Computed properties of Al7P2NSb4 (R3m)

This crystal was derived from Ga7P2AsSb4 (R3m; itself made from GaSb by substitution) by replacing Ga by Al, then replacing As by N.

How was it computed?
r2SCAN: meta-GGA DFT (VASP), gave the structure
PBEsol: plane-wave DFT (VASP), relaxed for itself
PET-OMat-S: machine-learned potential, relaxed for itself

Computing times, on virtual CPUs of a shared Intel Xeon server
Method | k-points | One run
r2SCAN (VASP) | 8×8×8 | 3 min on 12 CPUs
PBEsol (VASP) | 8×8×8 | 2.6 min on 6 CPUs
HSE06 (VASP) | 4×4×4 | 28 min on 16 CPUs
PET-OMat-S | n/a | under 1 s on 1 CPU
One run is the wall time to compute the 14-atom cell from scratch, at fixed geometry with those k-points, plus any analysis of its bands, orbitals and charges, which differs between methods.

A machine-learned potential finds that this structure, once disturbed, distorts and gains at least 88 meV per atom. The formation energy's elemental references include orthorhombic P. The density of states is a broadened average over interpolated bands, and can be 20% or more from the value at the Fermi level itself.

What does the calculation predict?
Property | Method and value
Formation energy (eV/atom) | r2SCAN gives −0.257, PBEsol gives −0.136, PET-OMat-S gives −0.172
Volume per atom (Å³) | r2SCAN gives 23.90, PBEsol gives 23.72, PET-OMat-S gives 24.33
Density of states within 0.4 eV of E_F (states/eV per atom) | r2SCAN gives 0.09, PBEsol gives 0.13

It has no band gap in r2SCAN, and the states at the Fermi level are mainly Sb p.

What is known of its stability?
At 0 K, PET-OMat-S finds it unstable, with imaginary vibration at the zone centre (down to 130i cm⁻¹).

Where are the atoms?
The crystal is trigonal (R3m). Its primitive cell in fractional coordinates:
a, b, c = 4.06, 4.06, 23.553 Å; α, β, γ = 90°, 94.94°, 120°
P 0.2213 0.6107 0.832
P 0.9218 0.4609 0.3828
Al 0.017 0.0085 0.0255
Al 0.5749 0.2874 0.8623
Al 0.1541 0.577 0.7311
Al 0.7147 0.8573 0.572
Al 0.275 0.1375 0.4124
Al 0.8543 0.4272 0.2815
Al 0.4152 0.7076 0.1228
N 0.0698 0.0349 0.1047
Sb 0.6505 0.3252 0.9757
Sb 0.79 0.895 0.6849
Sb 0.3508 0.1754 0.5262
Sb 0.4906 0.7453 0.2359